Relaxed structures: CsCl

The amount of S in strained CsCl was varied, by putting it in place of one Cl atom in cells of 32, 16 and 8 atoms. In each cell the atoms and the lattice normal to the strained plane relaxed.

S substituting for Cl in CsCl (Cmmm), under -3% of biaxial strain in the (110) plane, 6.25% S, spin-polarized, relaxed in LDA (VASP):
{"group": "Immm", "cell": {"a": 10.906, "b": 11.535, "c": 15.423}, "sites": [["Cl", "2a", 0, 0, 0], ["Cl", "2b", 0, 0.5, 0.5], ["Cl", "2c", 0, 0, 0.5], ["Cl", "4i", 0, 0, 0.25], ["Cl", "4j", 0, 0.5, 0.2442], ["Cl", "8k", 0.25, 0.25, 0.25], ["Cl", "8n", 0.2479, 0.2526, 0.5], ["Cs", "8l", 0, 0.2472, 0.1238], ["Cs", "8l", 0, 0.2507, 0.3742], ["Cs", "8m", 0.2472, 0, 0.3759], ["Cs", "8m", 0.249, 0.5, 0.3742], ["S", "2d", 0, 0.5, 0]]}

S substituting for Cl in CsCl (Cmmm), under -3% of biaxial strain in the (110) plane, 12.5% S, spin-polarized, relaxed in LDA (VASP):
{"group": "Fmmm", "cell": {"a": 10.906, "b": 11.533, "c": 15.423}, "sites": [["Cl", "4a", 0, 0, 0], ["Cl", "8e", 0.25, 0.25, 0], ["Cl", "8f", 0.25, 0.25, 0.25], ["Cl", "8i", 0, 0, 0.2533], ["Cs", "16m", 0, 0.2479, 0.1251], ["Cs", "16n", 0.2478, 0, 0.1254], ["S", "4b", 0, 0, 0.5]]}

S substituting for Cl in CsCl (Cmmm), under -3% of biaxial strain in the (110) plane, 25% S, spin-polarized, relaxed in LDA (VASP):
8
Lattice="3.8558 -5.453 0.0002 3.8558 5.453 0.0002 -3.8555 0 5.7477" pbc="T T T"
Cl 1.928 -2.726 0
Cs 0 0 0
Cs 3.856 0 0
S 1.928 2.726 0
Cs 0 -2.726 2.874
Cl -1.928 0 2.874
Cl 1.928 0 2.874
Cs 0 2.726 2.874
